Relaxed structures: PtAl2

In PtAl2, one Al atom in 16 was replaced by Cu, Sb or Au. All runs used one cell of 24 atoms, in which the atoms and the lattice relaxed.

Cu substituting for Al in PtAl2 (Fm-3m), 1 in 16, relaxed in r2SCAN:
{"group": "F-43m", "cell": {"a": 11.787}, "sites": [["Al", "4b", 0, 0, 0.5], ["Al", "4c", 0.25, 0.25, 0.25], ["Al", "4d", 0.25, 0.25, 0.75], ["Al", "24f", 0, 0, 0.2483], ["Al", "24g", 0.0009, 0.25, 0.75], ["Cu", "4a", 0, 0, 0], ["Pt", "16e", 0.1251, 0.1251, 0.6251], ["Pt", "16e", 0.1265, 0.1265, 0.1265]]}

Cu substituting for Al in PtAl2 (Fm-3m), 1 in 16, relaxed in PBEsol:
{"group": "F-43m", "cell": {"a": 11.769}, "sites": [["Al", "4b", 0, 0, 0.5], ["Al", "4c", 0.25, 0.25, 0.25], ["Al", "4d", 0.25, 0.25, 0.75], ["Al", "24f", 0, 0, 0.2475], ["Al", "24g", 0.0008, 0.25, 0.75], ["Cu", "4a", 0, 0, 0], ["Pt", "16e", 0.125, 0.125, 0.625], ["Pt", "16e", 0.1265, 0.1265, 0.1265]]}

Cu substituting for Al in PtAl2 (Fm-3m), 1 in 16, relaxed in r2SCAN+SOC:
{"group": "F-43m", "cell": {"a": 11.77}, "sites": [["Al", "4b", 0, 0, 0.5], ["Al", "4c", 0.25, 0.25, 0.25], ["Al", "4d", 0.25, 0.25, 0.75], ["Al", "24f", 0, 0, 0.2485], ["Al", "24g", 0.001, 0.25, 0.75], ["Cu", "4a", 0, 0, 0], ["Pt", "16e", 0.125, 0.125, 0.625], ["Pt", "16e", 0.1264, 0.1264, 0.1264]]}

Cu substituting for Al in PtAl2 (Fm-3m), 1 in 16, relaxed in HSE06:
{"group": "F-43m", "cell": {"a": 11.795}, "sites": [["Al", "4b", 0, 0, 0.5], ["Al", "4c", 0.25, 0.25, 0.25], ["Al", "4d", 0.25, 0.25, 0.75], ["Al", "24f", 0, 0, 0.2483], ["Al", "24g", 0.0014, 0.25, 0.75], ["Cu", "4a", 0, 0, 0], ["Pt", "16e", 0.1251, 0.1251, 0.6251], ["Pt", "16e", 0.1273, 0.1273, 0.1273]]}

Sb substituting for Al in PtAl2 (Fm-3m), 1 in 16, relaxed in r2SCAN:
{"group": "F-43m", "cell": {"a": 11.884}, "sites": [["Al", "4b", 0, 0, 0.5], ["Al", "4c", 0.25, 0.25, 0.25], ["Al", "4d", 0.25, 0.25, 0.75], ["Al", "24f", 0, 0, 0.2556], ["Al", "24g", 0.0005, 0.25, 0.25], ["Pt", "16e", 0.1254, 0.1254, 0.6254], ["Pt", "16e", 0.1276, 0.1276, 0.1276], ["Sb", "4a", 0, 0, 0]]}

Sb substituting for Al in PtAl2 (Fm-3m), 1 in 16, relaxed in PBEsol:
{"group": "F-43m", "cell": {"a": 11.867}, "sites": [["Al", "4b", 0, 0, 0.5], ["Al", "4c", 0.25, 0.25, 0.25], ["Al", "4d", 0.25, 0.25, 0.75], ["Al", "24f", 0, 0, 0.2554], ["Al", "24g", 0.0004, 0.25, 0.25], ["Pt", "16e", 0.1255, 0.1255, 0.6255], ["Pt", "16e", 0.1276, 0.1276, 0.1276], ["Sb", "4a", 0, 0, 0]]}

Sb substituting for Al in PtAl2 (Fm-3m), 1 in 16, relaxed in r2SCAN+SOC:
{"group": "F-43m", "cell": {"a": 11.867}, "sites": [["Al", "4b", 0, 0, 0.5], ["Al", "4c", 0.25, 0.25, 0.25], ["Al", "4d", 0.25, 0.25, 0.75], ["Al", "24f", 0, 0, 0.2558], ["Al", "24g", 0.0004, 0.25, 0.25], ["Pt", "16e", 0.1254, 0.1254, 0.6254], ["Pt", "16e", 0.1275, 0.1275, 0.1275], ["Sb", "4a", 0, 0, 0]]}

Sb substituting for Al in PtAl2 (Fm-3m), 1 in 16, relaxed in HSE06:
{"group": "F-43m", "cell": {"a": 11.88}, "sites": [["Al", "4b", 0, 0, 0.5], ["Al", "4c", 0.25, 0.25, 0.25], ["Al", "4d", 0.25, 0.25, 0.75], ["Al", "24f", 0, 0, 0.2554], ["Al", "24g", 0.0007, 0.25, 0.25], ["Pt", "16e", 0.1254, 0.1254, 0.6254], ["Pt", "16e", 0.1273, 0.1273, 0.1273], ["Sb", "4a", 0, 0, 0]]}

Au substituting for Al in PtAl2 (Fm-3m), 1 in 16, relaxed in r2SCAN:
{"group": "F-43m", "cell": {"a": 11.848}, "sites": [["Al", "4b", 0, 0, 0.5], ["Al", "4c", 0.25, 0.25, 0.25], ["Al", "4d", 0.25, 0.25, 0.75], ["Al", "24f", 0, 0, 0.2503], ["Al", "24g", 0.0011, 0.25, 0.75], ["Au", "4a", 0, 0, 0], ["Pt", "16e", 0.1253, 0.1253, 0.6253], ["Pt", "16e", 0.1298, 0.1298, 0.1298]]}

Au substituting for Al in PtAl2 (Fm-3m), 1 in 16, relaxed in PBEsol:
{"group": "F-43m", "cell": {"a": 11.828}, "sites": [["Al", "4b", 0, 0, 0.5], ["Al", "4c", 0.25, 0.25, 0.25], ["Al", "4d", 0.25, 0.25, 0.75], ["Al", "24f", 0, 0, 0.249], ["Al", "24g", 0.0011, 0.25, 0.75], ["Au", "4a", 0, 0, 0], ["Pt", "16e", 0.1252, 0.1252, 0.6252], ["Pt", "16e", 0.1297, 0.1297, 0.1297]]}

Au substituting for Al in PtAl2 (Fm-3m), 1 in 16, relaxed in r2SCAN+SOC:
{"group": "F-43m", "cell": {"a": 11.83}, "sites": [["Al", "4b", 0, 0, 0.5], ["Al", "4c", 0.25, 0.25, 0.25], ["Al", "4d", 0.25, 0.25, 0.75], ["Al", "24f", 0, 0, 0.2503], ["Al", "24g", 0.0011, 0.25, 0.75], ["Au", "4a", 0, 0, 0], ["Pt", "16e", 0.1253, 0.1253, 0.6253], ["Pt", "16e", 0.1294, 0.1294, 0.1294]]}

Au substituting for Al in PtAl2 (Fm-3m), 1 in 16, relaxed in HSE06:
{"group": "F-43m", "cell": {"a": 11.85}, "sites": [["Al", "4b", 0, 0, 0.5], ["Al", "4c", 0.25, 0.25, 0.25], ["Al", "4d", 0.25, 0.25, 0.75], ["Al", "24f", 0, 0, 0.2501], ["Al", "24g", 0.0013, 0.25, 0.75], ["Au", "4a", 0, 0, 0], ["Pt", "16e", 0.1253, 0.1253, 0.6253], ["Pt", "16e", 0.13, 0.13, 0.13]]}
